Relaxed structures: CrVTe4

Shear strain was applied to CrVTe4 between [010] and [001]. The strain is the decrease of the right angle between them, in hundredths of a radian. Indices refer to the conventional cell of the ordered crystal (P2/m). On the hexagonal axes of the simpler crystal in which V and Cr aren't told apart, [001] is of the type <10-10> and [010] is of the type <11-20>. Only the atoms relaxed in the strained cells.

CrVTe4 (P2/m), +1.8% shear strain between [010] and [001], spin-polarized, relaxed in rev-vdW-DF2 (VASP):
{"group": "P-1", "cell": {"a": 3.72, "b": 6.2, "c": 6.566, "alpha": 89.65, "beta": 88.97, "gamma": 89.99}, "sites": [["Cr", "1f", 0.5, 0, 0.5], ["Te", "2i", 0.0026, 0.7439, 0.3337], ["Te", "2i", 0.497, 0.2608, 0.1689], ["V", "1a", 0, 0, 0]]}

CrVTe4 (P2/m), +3.6% shear strain between [010] and [001], spin-polarized, relaxed in rev-vdW-DF2 (VASP):
{"group": "P-1", "cell": {"a": 3.72, "b": 6.2, "c": 6.567, "alpha": 89.65, "beta": 87.94, "gamma": 89.99}, "sites": [["Cr", "1f", 0.5, 0, 0.5], ["Te", "2i", 0.0054, 0.7438, 0.3337], ["Te", "2i", 0.4939, 0.2608, 0.1689], ["V", "1a", 0, 0, 0]]}

CrVTe4 (P2/m), +5.4% shear strain between [010] and [001], spin-polarized, relaxed in rev-vdW-DF2 (VASP):
{"group": "P-1", "cell": {"a": 3.721, "b": 6.2, "c": 6.569, "alpha": 89.65, "beta": 86.91, "gamma": 89.98}, "sites": [["Cr", "1f", 0.5, 0, 0.5], ["Te", "2i", 0.0081, 0.7437, 0.3338], ["Te", "2i", 0.4908, 0.2609, 0.169], ["V", "1a", 0, 0, 0]]}
